Crystal record: ZrReS2Te2 (P-6m2)

This crystal was modelled from MoReS2Te2 (P-6m2; itself made from MoS2 by substitution) by replacing Mo by Ti, then replacing Ti by Zr.

Method
Structure relaxed by PBE+D3(BJ) in the program VASP.

Computing times, on virtual CPUs of a shared server
Method | k-points | One run
PBE+D3(BJ) (VASP) | 12×12×3 | 6.6 min on 8 CPUs
One run is the wall time to compute the 6-atom cell from scratch, at fixed geometry with those k-points, plus any analysis of its bands, orbitals and charges, which differs between methods.

A machine-learned potential finds that this structure, once disturbed, distorts and gains at least 36 meV per atom. The density of states is a broadened average over interpolated bands, and can be 20% or more from the value at the Fermi level itself. The formation energy's elemental references include the S8 molecule. The spins were started parallel, and another order may lie lower.

Properties
Method | Formation energy (eV/atom) | Volume per atom (Å³) | Density of states at E_F (states/eV per atom)
PBE+D3(BJ) | −0.691 | 22.31 | 0.86

It has no band gap in PBE+D3(BJ), and the states at the Fermi level are mainly Re d and Zr d. In GPAW, PBE+D3(BJ) gives a density of states at E_F of 0.79 states/eV per atom.

Structure
The crystal is hexagonal (P-6m2). Its primitive cell in POSCAR format:
ZrReS2Te2
1.0
3.5381 0 0
-1.7691 3.0641 0
0 0 12.3455
S Zr Te Re
2 1 2 1
Direct
0.6667 0.3333 0.3724
0.6667 0.3333 0.6276
0.3333 0.6667 0.5
0.3333 0.6667 0.1422
0.3333 0.6667 0.8578
0.6667 0.3333 0